Crystal record: Sr2Ca2P2S (I4/mmm)

This crystal was derived from Sr2Ca2Bi2S (I4/mmm) by replacing Bi by P.

How was it computed?
Structure relaxed by HSE06 in our DFT code. Also run on that structure: GLLB-SC (GPAW). Relaxed separately: r2SCAN (our DFT code) and the machine-learned potential PET-OMat-S.

Computing times, on virtual CPUs of a shared AMD EPYC server
Method | k-points | One run
HSE06 (our DFT code) | 5×5×5 | 50 s on 2 CPUs
r2SCAN (our DFT code) | 5×5×5 | 29 s on 1 CPU
GLLB-SC (GPAW) | 5×5×5 | not given
r2SCAN-L (VASP) | 5×5×5 | not given
DD-RSH-CAM (VASP) | 3×3×3 | not given
PET-OMat-S | n/a | under 1 s on 1 CPU
One run is the wall time to compute the 7-atom cell from scratch, at fixed geometry with those k-points, plus any analysis of its bands, orbitals and charges, which differs between methods. One run of DD-RSH-CAM (VASP) leaves out the run for its permittivity.

A machine-learned potential finds that this structure, once disturbed, distorts and gains at least 140 meV per atom. The formation energy's elemental references include orthorhombic P and the S8 molecule.

What does the calculation predict?
Band gap (eV): HSE06 gives 1.59, r2SCAN gives 1.27, GLLB-SC gives 2.52
Formation energy (eV/atom): HSE06 gives −1.309, r2SCAN gives −1.423, PET-OMat-S gives −1.198
Volume per atom (Å³): HSE06 gives 29.10, r2SCAN gives 29.15, PET-OMat-S gives 29.43
Harmonic-mean electron mass (m_e): r2SCAN gives 0.368
Harmonic-mean hole mass (m_e): r2SCAN gives 0.55, GLLB-SC gives 0.64
Highest TO phonon at Γ (cm⁻¹): HSE06 gives 464, r2SCAN gives 466, PET-OMat-S gives 448

What is known of its stability?
At 0 K, HSE06 finds it unstable, with imaginary vibration at the zone centre (down to 63i cm⁻¹).

Where are the atoms?
The crystal is tetragonal (I4/mmm). Its primitive cell in fractional coordinates:
a, b, c = 5.052, 5.052, 8.744 Å; α, β, γ = 106.79°, 73.21°, 90°
S 0 0 0
Ca 0.5 0 0
Ca 0 0.5 0
Sr 0.1839 0.8162 0.6323
Sr 0.8162 0.1839 0.3677
P 0.3716 0.6284 0.2568
P 0.6284 0.3716 0.7432

Ca has 4 P at 3.25 and 2 S at 2.53 Å.